Relaxed structures: Er2CuAl3

A uniaxial stress strained Er2CuAl3 along [0001]. Positive strain is tensile. Indices refer to the conventional cell of the ordered crystal (R-3m). On the cubic axes of the simpler crystal in which Al and Cu aren't told apart, [0001] is of the type <111>. The atoms and the rest of the lattice relaxed, so that the only stress is the imposed one.

Er2CuAl3 (R-3m), spin-polarized, relaxed in LDA (VASP):
{"group": "R-3m", "cell": {"a": 5.421, "c": 12.677}, "sites": [["Al", "9d", 0, 0.5, 0.5], ["Cu", "3a", 0, 0, 0], ["Er", "6c", 0, 0, 0.3777]]}

Er2CuAl3 (R-3m), -1.6% uniaxial strain along [0001], spin-polarized, relaxed in LDA (VASP):
{"group": "R-3m", "cell": {"a": 5.44, "c": 12.474}, "sites": [["Al", "9d", 0, 0.5, 0.5], ["Cu", "3a", 0, 0, 0], ["Er", "6c", 0, 0, 0.3786]]}

Er2CuAl3 (R-3m), -0.8% uniaxial strain along [0001], spin-polarized, relaxed in LDA (VASP):
{"group": "R-3m", "cell": {"a": 5.432, "c": 12.576}, "sites": [["Al", "9d", 0, 0.5, 0.5], ["Cu", "3a", 0, 0, 0], ["Er", "6c", 0, 0, 0.3781]]}

Er2CuAl3 (R-3m), +0.8% uniaxial strain along [0001], spin-polarized, relaxed in LDA (VASP):
{"group": "R-3m", "cell": {"a": 5.409, "c": 12.778}, "sites": [["Al", "9d", 0, 0.5, 0.5], ["Cu", "3a", 0, 0, 0], ["Er", "6c", 0, 0, 0.3773]]}

Er2CuAl3 (R-3m), +1.6% uniaxial strain along [0001], spin-polarized, relaxed in LDA (VASP):
{"group": "R-3m", "cell": {"a": 5.404, "c": 12.88}, "sites": [["Al", "9d", 0, 0.5, 0.5], ["Cu", "3a", 0, 0, 0], ["Er", "6c", 0, 0, 0.377]]}

Er2CuAl3 (R-3m), +1.6% uniaxial strain along [0001], other dimensions held, spin-polarized, relaxed in LDA (VASP):
{"group": "R-3m", "cell": {"a": 5.421, "c": 12.88}, "sites": [["Al", "9d", 0, 0.5, 0.5], ["Cu", "3a", 0, 0, 0], ["Er", "6c", 0, 0, 0.3771]]}
